Relaxed structures: InGaAl2N4

In InGaAl2N4, every In atom was replaced by Sc or Y. Each began in the structure of InGaAl2N4, and the atoms and the lattice relaxed within its symmetry.

InGaAl2N4 (P3m1), relaxed in PBE (VASP):
{"group": "P3m1", "cell": {"a": 3.251, "c": 10.665}, "sites": [["Al", "1c", "2/3", "1/3", 0.2624], ["Al", "1c", "2/3", "1/3", 0.7399], ["Ga", "1b", "1/3", "2/3", 0.502], ["In", "1b", "1/3", "2/3", 0.0026], ["N", "1b", "1/3", "2/3", 0.2096], ["N", "1b", "1/3", "2/3", 0.687], ["N", "1c", "2/3", "1/3", 0.4405], ["N", "1c", "2/3", "1/3", 0.9161]]}

InGaAl2N4 (P3m1), relaxed in revPBE (GPAW):
{"group": "P3m1", "cell": {"a": 3.279, "c": 10.741}, "sites": [["Al", "1c", "2/3", "1/3", 0.2611], ["Al", "1c", "2/3", "1/3", 0.7411], ["Ga", "1b", "1/3", "2/3", 0.5019], ["In", "1b", "1/3", "2/3", 0.0022], ["N", "1b", "1/3", "2/3", 0.2085], ["N", "1b", "1/3", "2/3", 0.6887], ["N", "1c", "2/3", "1/3", 0.439], ["N", "1c", "2/3", "1/3", 0.9175]]}

InGaAl2N4 (P3m1), relaxed in rSCAN (GPAW):
{"group": "P3m1", "cell": {"a": 3.227, "c": 10.578}, "sites": [["Al", "1c", "2/3", "1/3", 0.2615], ["Al", "1c", "2/3", "1/3", 0.7408], ["Ga", "1b", "1/3", "2/3", 0.5019], ["In", "1b", "1/3", "2/3", 0.0023], ["N", "1b", "1/3", "2/3", 0.2086], ["N", "1b", "1/3", "2/3", 0.6883], ["N", "1c", "2/3", "1/3", 0.4394], ["N", "1c", "2/3", "1/3", 0.9171]]}

ScGaAl2N4 (P3m1), relaxed in PBE (VASP):
{"group": "P3m1", "cell": {"a": 3.239, "c": 10.474}, "sites": [["Al", "1c", "2/3", "1/3", 0.2581], ["Al", "1c", "2/3", "1/3", 0.7432], ["Ga", "1b", "1/3", "2/3", 0.5012], ["N", "1b", "1/3", "2/3", 0.2036], ["N", "1b", "1/3", "2/3", 0.6915], ["N", "1c", "2/3", "1/3", 0.4408], ["N", "1c", "2/3", "1/3", 0.924], ["Sc", "1b", "1/3", "2/3", 0.9975]]}

ScGaAl2N4 (P3m1), relaxed in revPBE (GPAW):
{"group": "P3m1", "cell": {"a": 3.268, "c": 10.54}, "sites": [["Al", "1c", "2/3", "1/3", 0.2567], ["Al", "1c", "2/3", "1/3", 0.7446], ["Ga", "1b", "1/3", "2/3", 0.5013], ["N", "1b", "1/3", "2/3", 0.2022], ["N", "1b", "1/3", "2/3", 0.6933], ["N", "1c", "2/3", "1/3", 0.4392], ["N", "1c", "2/3", "1/3", 0.9256], ["Sc", "1b", "1/3", "2/3", 0.9971]]}

ScGaAl2N4 (P3m1), relaxed in rSCAN (GPAW):
{"group": "P3m1", "cell": {"a": 3.22, "c": 10.39}, "sites": [["Al", "1c", "2/3", "1/3", 0.2574], ["Al", "1c", "2/3", "1/3", 0.7438], ["Ga", "1b", "1/3", "2/3", 0.5012], ["N", "1b", "1/3", "2/3", 0.2033], ["N", "1b", "1/3", "2/3", 0.6926], ["N", "1c", "2/3", "1/3", 0.4398], ["N", "1c", "2/3", "1/3", 0.9246], ["Sc", "1b", "1/3", "2/3", 0.9972]]}

YGaAl2N4 (P3m1), relaxed in PBE (VASP):
{"group": "P3m1", "cell": {"a": 3.294, "c": 10.807}, "sites": [["Al", "1c", "2/3", "1/3", 0.2687], ["Al", "1c", "2/3", "1/3", 0.7347], ["Ga", "1b", "1/3", "2/3", 0.502], ["N", "1b", "1/3", "2/3", 0.2156], ["N", "1b", "1/3", "2/3", 0.6861], ["N", "1c", "2/3", "1/3", 0.4453], ["N", "1c", "2/3", "1/3", 0.9092], ["Y", "1b", "1/3", "2/3", 0.9984]]}

YGaAl2N4 (P3m1), relaxed in revPBE (GPAW):
{"group": "P3m1", "cell": {"a": 3.325, "c": 10.868}, "sites": [["Al", "1c", "2/3", "1/3", 0.2674], ["Al", "1c", "2/3", "1/3", 0.736], ["Ga", "1b", "1/3", "2/3", 0.502], ["N", "1b", "1/3", "2/3", 0.2143], ["N", "1b", "1/3", "2/3", 0.6879], ["N", "1c", "2/3", "1/3", 0.444], ["N", "1c", "2/3", "1/3", 0.9108], ["Y", "1b", "1/3", "2/3", 0.9976]]}

YGaAl2N4 (P3m1), relaxed in rSCAN (GPAW):
{"group": "P3m1", "cell": {"a": 3.272, "c": 10.737}, "sites": [["Al", "1c", "2/3", "1/3", 0.2685], ["Al", "1c", "2/3", "1/3", 0.735], ["Ga", "1b", "1/3", "2/3", 0.502], ["N", "1b", "1/3", "2/3", 0.2158], ["N", "1b", "1/3", "2/3", 0.6869], ["N", "1c", "2/3", "1/3", 0.4447], ["N", "1c", "2/3", "1/3", 0.9092], ["Y", "1b", "1/3", "2/3", 0.9979]]}

YGaAl2N4 (P3m1), held on the lattice of InGaAl2N4, relaxed in PBE (VASP):
{"group": "P3m1", "cell": {"a": 3.251, "c": 10.665}, "sites": [["Al", "1c", "2/3", "1/3", 0.2685], ["Al", "1c", "2/3", "1/3", 0.734], ["Ga", "1b", "1/3", "2/3", 0.5018], ["N", "1b", "1/3", "2/3", 0.2161], ["N", "1b", "1/3", "2/3", 0.686], ["N", "1c", "2/3", "1/3", 0.4455], ["N", "1c", "2/3", "1/3", 0.9087], ["Y", "1b", "1/3", "2/3", 0.9993]]}

YGaAl2N4 (P3m1), held on the lattice of InGaAl2N4, relaxed in revPBE (GPAW):
{"group": "P3m1", "cell": {"a": 3.279, "c": 10.74}, "sites": [["Al", "1c", "2/3", "1/3", 0.2672], ["Al", "1c", "2/3", "1/3", 0.7355], ["Ga", "1b", "1/3", "2/3", 0.5019], ["N", "1b", "1/3", "2/3", 0.2146], ["N", "1b", "1/3", "2/3", 0.6879], ["N", "1c", "2/3", "1/3", 0.4439], ["N", "1c", "2/3", "1/3", 0.9103], ["Y", "1b", "1/3", "2/3", 0.9986]]}

YGaAl2N4 (P3m1), held on the lattice of InGaAl2N4, relaxed in rSCAN (GPAW):
{"group": "P3m1", "cell": {"a": 3.227, "c": 10.578}, "sites": [["Al", "1c", "2/3", "1/3", 0.2681], ["Al", "1c", "2/3", "1/3", 0.7344], ["Ga", "1b", "1/3", "2/3", 0.5017], ["N", "1b", "1/3", "2/3", 0.2162], ["N", "1b", "1/3", "2/3", 0.6871], ["N", "1c", "2/3", "1/3", 0.4446], ["N", "1c", "2/3", "1/3", 0.9089], ["Y", "1b", "1/3", "2/3", 0.9989]]}
